Relaxed structures: BaAgSb

In BaAgSb, one Ag atom in 8 was replaced by Ni, Cd or Au. All runs used one cell of 24 atoms, in which the atoms and the lattice relaxed.

BaAgSb (P63/mmc), relaxed in r2SCAN+rVV10:
{"group": "P6_3/mmc", "cell": {"a": 4.843, "c": 9.202}, "sites": [["Ag", "2c", "1/3", "2/3", 0.25], ["Ba", "2a", 0, 0, 0], ["Sb", "2d", "1/3", "2/3", 0.75]]}

Ni substituting for Ag in BaAgSb (P63/mmc), 1 in 8, spin-polarized, relaxed in r2SCAN:
{"group": "P-6m2", "cell": {"a": 9.602, "c": 9.453}, "sites": [["Ag", "1f", "2/3", "1/3", 0.5], ["Ag", "3j", 0.0037, 0.5018, 0], ["Ag", "3k", 0.1669, 0.3338, 0.5], ["Ba", "2h", "1/3", "2/3", 0.2476], ["Ba", "6n", 0.3296, 0.1648, 0.2501], ["Ni", "1a", 0, 0, 0], ["Sb", "1b", 0, 0, 0.5], ["Sb", "1e", "2/3", "1/3", 0], ["Sb", "3j", 0.1575, 0.315, 0], ["Sb", "3k", 0.0005, 0.5002, 0.5]]}

Ni substituting for Ag in BaAgSb (P63/mmc), 1 in 8, spin-polarized, relaxed in PBEsol:
{"group": "P-6m2", "cell": {"a": 9.467, "c": 9.29}, "sites": [["Ag", "1e", "2/3", "1/3", 0], ["Ag", "3j", 0.1669, 0.3338, 0], ["Ag", "3k", 0.004, 0.502, 0.5], ["Ba", "2h", "1/3", "2/3", 0.2535], ["Ba", "6n", 0.3291, 0.1646, 0.2513], ["Ni", "1b", 0, 0, 0.5], ["Sb", "1a", 0, 0, 0], ["Sb", "1f", "2/3", "1/3", 0.5], ["Sb", "3j", 0.0003, 0.5001, 0], ["Sb", "3k", 0.1577, 0.3154, 0.5]]}

Cd substituting for Ag in BaAgSb (P63/mmc), 1 in 8, relaxed in r2SCAN:
{"group": "P-6m2", "cell": {"a": 9.752, "c": 9.346}, "sites": [["Ag", "1e", "2/3", "1/3", 0], ["Ag", "3j", 0.1664, 0.3328, 0], ["Ag", "3k", 0.5012, 0.0025, 0.5], ["Ba", "2h", "1/3", "2/3", 0.2465], ["Ba", "6n", 0.3371, 0.1685, 0.2458], ["Cd", "1b", 0, 0, 0.5], ["Sb", "1a", 0, 0, 0], ["Sb", "1f", "2/3", "1/3", 0.5], ["Sb", "3j", 0.0004, 0.5002, 0], ["Sb", "3k", 0.1688, 0.3375, 0.5]]}

Cd substituting for Ag in BaAgSb (P63/mmc), 1 in 8, relaxed in PBEsol:
{"group": "P-6m2", "cell": {"a": 9.624, "c": 9.143}, "sites": [["Ag", "1e", "2/3", "1/3", 0], ["Ag", "3j", 0.1665, 0.3329, 0], ["Ag", "3k", 0.5013, 0.0025, 0.5], ["Ba", "2h", "1/3", "2/3", 0.2463], ["Ba", "6n", 0.337, 0.1685, 0.2459], ["Cd", "1b", 0, 0, 0.5], ["Sb", "1a", 0, 0, 0], ["Sb", "1f", "2/3", "1/3", 0.5], ["Sb", "3j", 0.0004, 0.5002, 0], ["Sb", "3k", 0.1693, 0.3386, 0.5]]}

Cd substituting for Ag in BaAgSb (P63/mmc), 1 in 8, relaxed in r2SCAN+rVV10:
{"group": "P-6m2", "cell": {"a": 9.705, "c": 9.23}, "sites": [["Ag", "1e", "2/3", "1/3", 0], ["Ag", "3j", 0.1664, 0.3329, 0], ["Ag", "3k", 0.5012, 0.0024, 0.5], ["Ba", "2h", "1/3", "2/3", 0.2466], ["Ba", "6n", 0.337, 0.1685, 0.2459], ["Cd", "1b", 0, 0, 0.5], ["Sb", "1a", 0, 0, 0], ["Sb", "1f", "2/3", "1/3", 0.5], ["Sb", "3j", 0.0004, 0.5002, 0], ["Sb", "3k", 0.1688, 0.3376, 0.5]]}
